Mg8Pt3Ni3Si2 (R32)

The starting structure is that of Li4Pt3Si (R32), with the Pt on one of its sites replaced by Ni, and Li replaced by Mg.

Method
VASP relaxed the atoms and the lattice in PBE, with PBE PAW potentials (Mg, Si, Ni_pv, Pt), a 520 eV cutoff, Gaussian smearing of 0.1 eV and 5×5×5 k-points along the computed cell's own vectors. The spins are collinear and spin–orbit coupling is left out, so no moment has an orbital part. An atom's moment is the part within a sphere round it, so the atoms' moments needn't add up to the cell's.

Computing times, on virtual CPUs of a shared server
Method | k-points | Work | Runs | Total CPU time
PBE (VASP) | 5×5×5 | 1 cell of 16 atoms, relaxed | 3 | 42 min
A total includes any relaxation, mostly from another method's geometry, and further runs for band edges, spin states, other properties or references, whose cells and meshes can differ.

The PBE formation energy is against the pure elements, each relaxed by the same method, and has no fitted corrections. In a test on known compounds, such values lay typically 0.05 eV per atom from measured enthalpies, and over 0.18 in one case of ten. It doesn't show whether the crystal is stable against other compounds.

Structure
The crystal is trigonal (R32). Its 16-atom cell in JSON:
{"lattice_angstrom": [[3.5545, 2.0522, 5.614], [-3.5545, 2.0522, 5.614], [0.0, -4.1044, 5.614]], "species": ["Mg", "Mg", "Mg", "Mg", "Mg", "Mg", "Mg", "Mg", "Si", "Si", "Ni", "Ni", "Ni", "Pt", "Pt", "Pt"], "fractional": [[0.2725, 0.2725, 0.2725], [0.7275, 0.7275, 0.7275], [0.5615, 0.8334, 0.3477], [0.3477, 0.5615, 0.8334], [0.8334, 0.3477, 0.5615], [0.6523, 0.1666, 0.4385], [0.1666, 0.4385, 0.6523], [0.4385, 0.6523, 0.1666], [0.8924, 0.8924, 0.8924], [0.1076, 0.1076, 0.1076], [0.9006, 0.5, 0.0994], [0.0994, 0.9006, 0.5], [0.5, 0.0994, 0.9006], [0.2584, 0.0, 0.7416], [0.7416, 0.2584, 0.0], [0.0, 0.7416, 0.2584]]}

Spin moments in μB, in the same order of atoms:
PBE: 0.00 0.00 0.00 0.00 0.00 0.00 0.00 0.00 0.00 0.00 0.00 0.00 0.00 0.00 0.00 0.00

Results
Net spin moment of the 16-atom cell: PBE gives 0.00 μB
Formation energy: PBE gives −0.488 eV/atom
Volume: PBE gives 15.36 Å³ per atom

In PBE the state given has no atom with a moment of 0.1 μB or more, and no gap or one of under 0.1 eV. Its spins started with sizes of 1.5 μB on Ni. The crystal was first relaxed from a start with parallel spins, and one other pattern of signs was then tried at that geometry. That ended with much the same moments as the first. An order that wasn't tried may lie lower. The relaxation kept the symmetry of the atoms and their starting spins. Any distortions of under 0.02 Å were then averaged out.